Sr2Ni4GaGe (Pmm2)

Sr2Ni4GaGe was derived from SrNi2Ge (Pmmn) by making a 1 + 1 superlattice of Ge and Ga (100) planes (on the ordered crystal's own axes).

Structure relaxed by r2SCAN in the program VASP. Relaxed separately: PBEsol (VASP) and the machine-learned potential PET-OMat-S.

Computing times, on virtual CPUs of a shared Intel Xeon server
Method | k-points | One run
r2SCAN (VASP) | 9×7×6 | not given
r2SCAN (GPAW) | 9×7×6 | 6.1 min on 8 CPUs
PBEsol (VASP) | 9×7×6 | not given
MS-B86bl (VASP) | 9×7×6 | not given
PET-OMat-S | n/a | under 1 s on 1 CPU
One run is the wall time to compute the 8-atom cell from scratch, at fixed geometry with those k-points, plus any analysis of its bands, orbitals and charges, which differs between methods.

The properties listed below are for a state with no moment on Ni. The density of states is a broadened average over interpolated bands, and can be 20% or more from the value at the Fermi level itself. A review of the runs doubts the density of states, as the average over energy may be far from the value at the Fermi level itself, and can even change the other way.

data_Sr2Ni4GaGe
_symmetry_space_group_name_H-M 'Pmm2'
_symmetry_Int_Tables_number 25
_cell_length_a 4.088
_cell_length_b 6.578
_cell_length_c 5.697
_cell_angle_alpha 90
_cell_angle_beta 90
_cell_angle_gamma 90
loop_
_atom_site_label
_atom_site_fract_x
_atom_site_fract_y
_atom_site_fract_z
Ni1 0.5 0.315 0.6017
Ni2 0 0.1872 0.4008
Ga1 0.5 0 0.378
Ge1 0 0.5 0.6182
Sr1 0.5 0.5 0.1228
Sr2 0 0 0.876

Formation energy (eV/atom): r2SCAN gives −0.394, PBEsol gives −0.394, PET-OMat-S gives −0.368
Volume per atom (Å³): r2SCAN gives 19.15, PBEsol gives 18.76, PET-OMat-S gives 19.48
Bulk modulus (GPa): PET-OMat-S gives 57
Density of states within 0.4 eV of E_F (states/eV per atom): r2SCAN gives 0.45, PBEsol gives 0.49

It has no band gap in r2SCAN, and the states at the Fermi level are mainly Ni d.

At 0 K, PET-OMat-S finds no imaginary vibration in a supercell of 64 atoms.